Computed properties of Mo6TiPt (Pm-3)

Mo6TiPt was built from Mo3Al (Pm-3n) by replacing 50% of the Al by Pt in an ordered pattern, then replacing Al by Ti.

We optimised the atoms and lattice with plane-wave PBEsol in VASP, keeping the symmetry. For comparison we relaxed it with the machine-learned potential PET-OMAD-S.

Computing times, on virtual CPUs of a shared server
Method | k-points | One run
PBEsol (VASP) | 7×7×7 | 1.8 min on 1 CPU
r2SCAN (VASP) | 7×7×7 | 4.8 min on 1 CPU
PET-OMAD-S | n/a | under 1 s on 1 CPU
One run is the wall time to compute the 8-atom cell from scratch, at fixed geometry with those k-points, plus any analysis of its bands, orbitals and charges, which differs between methods.

The density of states is a broadened average over interpolated bands, and can be 20% or more from the value at the Fermi level itself.

data_Mo6TiPt
_symmetry_space_group_name_H-M 'Pm-3'
_symmetry_Int_Tables_number 200
_cell_length_a 4.968
_cell_length_b 4.968
_cell_length_c 4.968
_cell_angle_alpha 90
_cell_angle_beta 90
_cell_angle_gamma 90
loop_
_atom_site_label
_atom_site_fract_x
_atom_site_fract_y
_atom_site_fract_z
Pt1 0 0 0
Ti1 0.5 0.5 0.5
Mo1 0 0.2529 0.5

At 0 K, PET-OMAD-S finds no imaginary vibration in a supercell of 64 atoms.

Property | Method and value
Formation energy (eV/atom) | PBEsol gives −0.123, PET-OMAD-S gives −0.102
Volume per atom (Å³) | PBEsol gives 15.33, PET-OMAD-S gives 15.38
Bulk modulus (GPa) | PET-OMAD-S gives 244
Density of states at E_F (states/eV per atom) | PBEsol gives 0.49

It has no band gap in PBEsol, and the states at the Fermi level are mainly Mo d. With 9×9×9 k-points in place of 7×7×7, PBEsol gives a density of states at E_F of 0.53 states/eV per atom.